Relaxed structures: MoReS3Se

Hydrostatic pressure was applied to MoReS3Se. The atoms and the lattice relaxed at each pressure.

MoReS3Se (P3m1), spin-polarized, unstable to distortion according to a learned potential, relaxed in rev-vdW-DF2 (VASP):
{"group": "P3m1", "cell": {"a": 3.237, "c": 12.247}, "sites": [["Mo", "1c", "2/3", "1/3", 0.7422], ["Re", "1a", 0, 0, 0.2529], ["S", "1a", 0, 0, 0.617], ["S", "1c", "2/3", "1/3", 0.1299], ["S", "1c", "2/3", "1/3", 0.3756], ["Se", "1a", 0, 0, 0.8823]]}

MoReS3Se (P3m1), at 2 GPa, spin-polarized, relaxed in rev-vdW-DF2 (VASP):
{"group": "P3m1", "cell": {"a": 3.206, "c": 11.972}, "sites": [["Mo", "1c", "2/3", "1/3", 0.742], ["Re", "1a", 0, 0, 0.253], ["S", "1a", 0, 0, 0.6136], ["S", "1c", "2/3", "1/3", 0.1255], ["S", "1c", "2/3", "1/3", 0.3799], ["Se", "1a", 0, 0, 0.886]]}

MoReS3Se (P3m1), at 4 GPa, spin-polarized, relaxed in rev-vdW-DF2 (VASP):
{"group": "P3m1", "cell": {"a": 3.178, "c": 11.808}, "sites": [["Mo", "1c", "2/3", "1/3", 0.742], ["Re", "1a", 0, 0, 0.253], ["S", "1a", 0, 0, 0.6112], ["S", "1c", "2/3", "1/3", 0.1223], ["S", "1c", "2/3", "1/3", 0.383], ["Se", "1a", 0, 0, 0.8885]]}

MoReS3Se (P3m1), at 6 GPa, spin-polarized, relaxed in rev-vdW-DF2 (VASP):
{"group": "P3m1", "cell": {"a": 3.149, "c": 11.704}, "sites": [["Mo", "1c", "2/3", "1/3", 0.7419], ["Re", "1a", 0, 0, 0.2531], ["S", "1a", 0, 0, 0.6095], ["S", "1c", "2/3", "1/3", 0.1195], ["S", "1c", "2/3", "1/3", 0.3857], ["Se", "1a", 0, 0, 0.8903]]}
